Relaxed structures: In3PAs2

Films of In3PAs2 with (010) faces were cut to different thicknesses. Each has the bulk's composition, and bare surfaces. Indices refer to the conventional cell of the ordered crystal (Imm2). On the cubic axes of the simpler crystal in which P and As aren't told apart, (010) is of the type {110}. The in-plane lattice was held at the bulk's, and all atoms relaxed.

The (010) surface of In3PAs2 (Imm2), 6.4 Å film, relaxed in PBEsol (GPAW):
6
Lattice="4.2497 0 0 0 6.003 0 0 0 17.2441" pbc="T T F"
As 2.125 1.533 6.237
In 0 0.187 6.915
In 2.125 2.78 8.622
P 0 4.285 8.622
In 0 0.187 10.329
As 2.125 1.533 11.007

The (010) surface of In3PAs2 (Imm2), 12.8 Å film, relaxed in PBEsol (GPAW):
12
Lattice="4.2497 0 0 0 6.003 0 0 0 23.6309" pbc="T T F"
As 2.125 1.579 6.233
In 0 0.314 7.048
In 2.125 2.949 8.501
P 0 4.385 8.665
As 2.125 1.417 10.679
In 0 5.865 10.768
In 2.125 2.863 12.863
As 0 4.419 12.952
P 2.125 1.383 14.966
In 0 5.95 15.13
In 2.125 3.316 16.583
As 0 4.58 17.398

The (010) surface of In3PAs2 (Imm2), 19.2 Å film, relaxed in PBEsol (GPAW):
18
Lattice="4.2497 0 0 0 6.003 0 0 0 30.0176" pbc="T T F"
As 2.125 1.618 6.242
In 0 0.346 7.04
In 2.125 2.975 8.521
P 0 4.415 8.653
As 2.125 1.458 10.709
In 0 5.906 10.74
In 2.125 2.894 12.915
As 0 4.433 12.906
In 0 0.002 15.009
P 2.125 1.433 15.009
In 2.125 2.894 17.102
As 0 4.433 17.112
As 2.125 1.458 19.309
In 0 5.906 19.277
P 0 4.415 21.365
In 2.125 2.975 21.497
In 0 0.346 22.977
As 2.125 1.618 23.775
